KNaUCl6 (Cm)

KNaUCl6 was modelled from K2PuCl6 (C2/m) by replacing 50% of the K by Na in an ordered pattern, then replacing Pu by U.

How was it computed?
The geometry is from PBEsol (VASP, 500 eV cutoff) under symmetry constraints. Single-point runs followed with the hybrid HSE06 (VASP).

Computing times, on virtual CPUs of a shared Intel Xeon server
Method | k-points | One run
PBEsol (VASP) | 5×5×5 | 3 min on 12 CPUs
r2SCAN (VASP) | 5×5×5 | 6.7 min on 8 CPUs
N12-SX (VASP) | 2×2×2 | 7.6 min on 16 CPUs
HSE06 (VASP) | 2×2×2 | 6.9 min on 16 CPUs
One run is the wall time to compute the 9-atom cell from scratch, at fixed geometry with those k-points, plus any analysis of its bands, orbitals and charges, which differs between methods. Semilocal runs correct the energies, forces and stresses of N12-SX (VASP) and HSE06 (VASP) for a coarse k-mesh, and a single run's time leaves them out.

In compounds of U, Np and Pu the orbital moment opposes the spin and is usually the larger, so a spin moment doesn't compare with a measured moment. Spin-orbit coupling is strong in a 5f shell, and a method leaves it out unless its name or settings say otherwise. Spin-orbit coupling splits 5f bands by about 1 eV, so the gaps, masses and densities of states of a method without it are rough. PBEsol: Without a Hubbard U, the 5f levels lie too near the Fermi level, and PBEsol's volumes for magnetic 5f compounds are typically 4 to 5% below the measured ones. HSE06: A partly filled 5f shell can settle in one of several states, which need not be the lowest, nor the same in every cell. The HSE06 k-mesh is coarse, which can put its gap about 0.1 eV off. The spins were started parallel, and another order may lie lower.

Where are the atoms?
The crystal is monoclinic, Cm (No. 8), with a = 12.491 Å, b = 7.306 Å, c = 7.080 Å, β = 123.6°. Its sites are Cl 2a (0.7705, 0, 0.924), 2a (0.2367, 0, 0.124), 4b (0.4324, 0.262, 0.676), 4b (0.0647, 0.259, 0.293); Na 2a (0.7523, 0, 0.305); K 2a (0.2467, 0, 0.711); U 2a (0.9993, 0, 0.997).

What does the calculation predict?
Property | PBEsol | HSE06
Band gap (eV) | n/a | 3.23
Formation energy (eV/atom) | −1.780 | n/a
Spin moment per atom (μB) | 0.22 | 0.22
Volume per atom (Å³) | 29.91 | n/a

PBEsol+SOC in the program VASP disagrees on the band gap, giving 0.14 eV. The machine-learned potential MACE-MPA-0 disagrees on the volume per atom, giving 35.69 Å³.

What is known of its stability?
At 0 K, the machine-learned potential MACE-MPA-0 finds almost no stiffness against one strain.